Relaxed structures: Ge2SiN4

One point defect at a time was put into Ge2SiN4: N vacancy (site 3 of 4); Si vacancy (6-fold site); Si vacancy (4-fold site). The perfect cell has 28 atoms. Its lattice was held, and the atoms relaxed.

A neutral N vacancy (site 3 of 4) in Ge2SiN4 (R3m), 28-atom cell, relaxed in PBE (GPAW):
27
Lattice="-5.7657 0 0 -2.8829 -4.9933 0 2.8829 -1.6644 9.4059" pbc="T T T"
N -2.883 -1.7 0.529
N -7.347 -4.286 0.616
N -4.185 -4.286 0.616
Ge -5.766 -3.173 1.128
Si -2.883 -4.832 1.806
Si -2.883 -1.637 2.313
N -2.883 -3.366 2.928
N -4.421 -0.799 2.872
N -1.345 -0.799 2.872
N -5.766 -3.36 3.073
Ge -4.333 -4.163 4.129
Ge -1.433 -4.163 4.129
Ge 0 -1.686 4.088
N -2.883 -5.007 5.223
N -5.766 -4.867 5.31
N -4.45 -2.574 5.308
N -1.315 -2.574 5.308
Ge -2.883 -1.679 5.883
Si 0 -3.329 6.47
Si -2.883 -5.011 7.039
N -4.387 -4.144 7.623
N -1.379 -4.144 7.623
N 0 -1.763 7.636
N -2.883 -1.674 7.746
Ge 0 -5.024 8.822
Ge -1.453 -2.494 8.821
Ge 1.453 -2.494 8.821

A neutral Si vacancy (6-fold site) in Ge2SiN4 (R3m), 28-atom cell, spin-polarized, relaxed in PBE (GPAW):
27
Lattice="-5.7657 0 0 -2.8829 -4.9933 0 2.8829 -1.6644 9.4059" pbc="T T T"
N -7.253 -4.187 0.509
N -4.279 -4.187 0.509
N -2.883 -1.664 0.534
N -5.766 -1.612 0.509
Ge -5.766 -3.329 1.201
Si -2.883 -1.664 2.346
N -2.883 -3.296 3.012
N -4.296 -0.849 3.012
N -1.47 -0.849 3.012
N -5.766 -3.329 3.062
Ge -4.308 -4.17 4.058
Ge -1.458 -4.17 4.058
Ge 0 -1.646 4.058
N -2.883 -4.993 5.207
N -5.766 -4.845 5.303
N -4.453 -2.571 5.303
N -1.313 -2.571 5.303
Ge -2.883 -1.664 5.894
Si 0 -3.329 6.458
Si -2.883 -4.993 7.025
N -4.395 -4.12 7.606
N -1.371 -4.12 7.606
N 0 -1.746 7.606
N -2.883 -1.664 7.79
Ge 0 -5.002 8.864
Ge -1.449 -2.492 8.864
Ge 1.449 -2.492 8.864

A neutral Si vacancy (4-fold site) in Ge2SiN4 (R3m), 28-atom cell, spin-polarized, relaxed in PBE (GPAW):
27
Lattice="-5.7657 0 0 -2.8829 -4.9933 0 2.8829 -1.6644 9.4059" pbc="T T T"
N -7.326 -4.23 0.603
N -4.205 -4.23 0.603
N -2.883 -1.664 0.61
N -5.766 -1.527 0.603
Ge -5.766 -3.329 1.189
Si -2.883 -4.993 1.784
Si -2.883 -1.664 2.355
N -2.883 -3.401 2.877
N -4.387 -0.796 2.877
N -1.379 -0.796 2.877
N -5.766 -3.329 3.06
Ge -4.326 -4.16 4.112
Ge -1.44 -4.16 4.112
Ge 0 -1.666 4.112
N -2.883 -4.993 5.027
N -5.766 -4.86 5.286
N -4.44 -2.563 5.286
N -1.326 -2.563 5.286
Ge -2.883 -1.664 5.908
Si 0 -3.329 6.399
N -4.572 -4.018 7.652
N -1.193 -4.018 7.652
N 0 -1.951 7.652
N -2.883 -1.664 7.784
Ge 0 -4.984 8.864
Ge -1.434 -2.501 8.864
Ge 1.434 -2.501 8.864
